Orthorhombic Y3NiB4 from first principles

The starting structure is that of Sc3OsC4 (C2/m), with Os replaced by Ni, Sc replaced by Y, and C replaced by B.

Method
VASP relaxed the atoms and the lattice in PBE, with PBE PAW potentials (B, Ni_pv, Y_sv), a 520 eV cutoff, Gaussian smearing of 0.1 eV and 6×6×4 k-points along the computed cell's own vectors. The spins are collinear and spin–orbit coupling is left out, so no moment has an orbital part. An atom's moment is the part within a sphere round it, so the atoms' moments needn't add up to the cell's.

Computing times, on virtual CPUs of a shared server
Method | k-points | Work | Runs | Total CPU time
PBE (VASP) | 6×6×4 | 1 cell of 16 atoms, relaxed | 4 | 3.2 h
A total includes any relaxation, mostly from another method's geometry, and further runs for band edges, spin states, other properties or references, whose cells and meshes can differ.

The PBE formation energy is against the pure elements, each relaxed by the same method, and has no fitted corrections. In a test on known compounds, such values lay typically 0.05 eV per atom from measured enthalpies, and over 0.18 in one case of ten. It doesn't show whether the crystal is stable against other compounds.

Structure
The crystal is orthorhombic, Immm (No. 71), with a = 3.897 Å, b = 4.849 Å, c = 13.170 Å. These and the sites are of the conventional cell, and the computed one has 16 atoms.

Element | Site | Position | Spin moment in PBE (μB)
B | 8l | 0, 0.1664, 0.3828 | 0.00
Ni | 2b | 1/2, 0, 0 | 0.00
Y | 2d | 0, 1/2, 0 | 0.00
Y | 4i | 0, 0, 0.1865 | 0.00

Results
Property | Method and value
Net spin moment of the 16-atom cell | PBE gives 0.00 μB
Formation energy | PBE gives −0.195 eV/atom
Volume | PBE gives 15.55 Å³ per atom

In PBE the state given has no atom with a moment of 0.1 μB or more, and no gap or one of under 0.1 eV. Its spins started with sizes of 1.5 μB on Ni. The crystal was first relaxed from a start with parallel spins, and one other pattern of signs was then tried at that geometry. That ended with much the same moments as the first. An order that wasn't tried may lie lower. The relaxation kept the symmetry of the atoms and their starting spins. Any distortions of under 0.02 Å were then averaged out. The crystal started in the space group C2/m and ended in Immm.